Relaxed structures: FeGa3

In FeGa3, one Ga atom in 24 (3-fold site) was replaced by S or Mn. All runs used one cell of 32 atoms, in which the atoms and the lattice relaxed.

S substituting for Ga (3-fold site) in FeGa3 (P42/mnm), 1 in 24, spin-polarized, relaxed in r2SCAN (doubtful):
32
Lattice="-6.2193 6.2193 0 -6.1642 -6.1642 0.0756 6.1523 -0.0669 6.4368" pbc="T T T"
Fe -5.233 0.986 0.035
Fe -7.18 -0.961 0.063
Fe -5.134 -5.134 0.194
S -3.771 -3.771 1.609
Ga -5.268 -0.922 1.611
Ga -7.142 0.951 1.611
Ga -0.953 0.961 1.555
Ga -5.258 5.266 1.555
Ga -2.101 -2.101 1.669
Ga -4.095 2.125 1.749
Ga -8.343 -2.123 1.804
Fe -2.191 -4.088 3.249
Fe -4.088 -2.191 3.249
Ga -3.132 -0.043 3.213
Ga -6.262 3.087 3.213
Ga 3.036 -0.045 3.256
Fe -2.163 2.093 3.254
Ga -0.045 3.036 3.256
Fe -4.126 4.056 3.254
Ga 2.062 2.062 4.748
Ga -2.176 -2.176 4.786
Ga -4.125 2.094 4.766
Ga -2.199 4.02 4.785
Ga -0.92 -5.274 4.935
Ga -5.274 -0.92 4.935
Ga 0.922 -1.027 4.976
Ga -1.027 0.922 4.976
Ga 3.081 -0.014 6.449
Ga -0.014 3.081 6.449
Fe -1.001 5.218 6.429
Ga -0.112 -3.148 6.463
Ga -3.148 -0.112 6.463

S substituting for Ga (3-fold site) in FeGa3 (P42/mnm), 1 in 24, spin-polarized, relaxed in PBEsol:
32
Lattice="-6.2012 6.2012 0 -6.1462 -6.1462 0.0794 6.1321 -0.0691 6.3814" pbc="T T T"
Fe -7.15 -0.949 0.062
Fe -5.119 -5.119 0.208
Ga -0.959 0.958 1.548
Ga -5.244 5.243 1.548
S -3.789 -3.789 1.59
Ga -2.103 -2.103 1.644
Ga -5.247 -0.923 1.604
Ga -7.124 0.954 1.604
Ga -4.089 2.112 1.725
Ga -8.314 -2.113 1.781
Fe -2.202 -4.065 3.22
Fe -4.065 -2.202 3.22
Ga -3.119 -0.046 3.197
Ga 3.033 -0.046 3.214
Fe -2.168 2.094 3.225
Ga -0.046 3.033 3.214
Ga -6.247 3.082 3.197
Fe -4.107 4.033 3.225
Ga -4.114 2.088 4.744
Ga 2.055 2.055 4.713
Ga -2.188 4.013 4.749
Ga -2.168 -2.168 4.755
Ga -0.933 -5.249 4.901
Ga 0.92 -1.027 4.924
Ga -5.249 -0.933 4.901
Ga -1.027 0.92 4.924
Ga -0.089 -3.134 6.426
Ga -3.134 -0.089 6.426
Ga 3.06 -0.026 6.393
Fe 0.906 0.906 6.407
Ga -0.026 3.06 6.393
Fe -0.988 5.213 6.374

Mn substituting for Ga (3-fold site) in FeGa3 (P42/mnm), 1 in 24, spin-polarized, relaxed in r2SCAN (doubtful):
32
Lattice="-6.1545 6.1545 0 -6.2211 -6.2211 -0.0417 6.2097 0.0551 6.5745" pbc="T T T"
Ga -6.166 -3.133 0.005
Fe -7.157 -1.003 -0.007
Ga -9.288 -0.011 0.005
Ga -3.096 -0.011 -0.001
Fe -5.217 0.938 0.022
Ga -6.166 3.058 -0.001
Ga -5.207 -1.031 1.53
Ga -7.186 0.947 1.53
Ga -0.937 0.968 1.53
Ga -5.187 5.217 1.53
Mn -4.07 -4.07 1.602
Ga -2.172 -2.172 1.635
Ga -8.315 -2.161 1.711
Ga -4.033 2.121 1.747
Ga -3.171 -6.164 3.207
Ga -6.164 -3.171 3.207
Fe -2.166 -4.002 3.283
Ga 0.002 -3.043 3.283
Fe -4.002 -2.166 3.283
Ga -3.043 0.002 3.283
Fe -2.085 2.121 3.276
Fe -4.034 4.07 3.276
Ga -4.018 2.136 4.82
Ga -2.087 4.067 4.802
Ga -2.122 -2.122 4.906
Ga 2.144 2.144 4.878
Ga -1.006 -5.208 4.972
Ga -5.208 -1.006 4.972
Ga 0.979 -0.945 5.025
Ga -0.945 0.979 5.025
Fe -5.24 0.915 6.444
Fe -0.935 5.22 6.554

Mn substituting for Ga (3-fold site) in FeGa3 (P42/mnm), 1 in 24, spin-polarized, relaxed in PBEsol (doubtful):
32
Lattice="-6.1498 6.1498 0 -6.1715 -6.1715 -0.0056 6.1635 0.0137 6.4862" pbc="T T T"
Ga -6.121 -3.084 0.028
Fe -7.117 -0.967 0.009
Ga -9.234 0.028 0.028
Ga -3.073 0.012 0.001
Fe -5.205 0.945 0.019
Ga -6.138 3.077 0.001
Ga -5.176 -0.979 1.546
Ga -7.129 0.974 1.546
Ga -0.939 0.964 1.541
Ga -5.186 5.211 1.541
Ga -2.176 -2.176 1.628
Mn -4.089 -4.089 1.677
Ga -8.275 -2.125 1.714
Ga -4.035 2.115 1.715
Ga -3.122 -6.139 3.216
Fe -2.153 -4.001 3.248
Ga -6.139 -3.122 3.216
Ga -0.012 -3.059 3.24
Fe -4.001 -2.153 3.248
Ga -3.059 -0.012 3.24
Fe -2.11 2.116 3.245
Fe -4.034 4.04 3.245
Ga -2.117 -2.117 4.822
Ga -4.031 2.119 4.787
Ga 2.098 2.098 4.76
Ga -2.101 4.049 4.768
Ga -0.991 -5.195 4.928
Ga -5.195 -0.991 4.928
Ga 0.966 -0.959 4.958
Ga -0.959 0.966 4.958
Fe -5.225 0.925 6.434
Fe -0.946 5.204 6.477
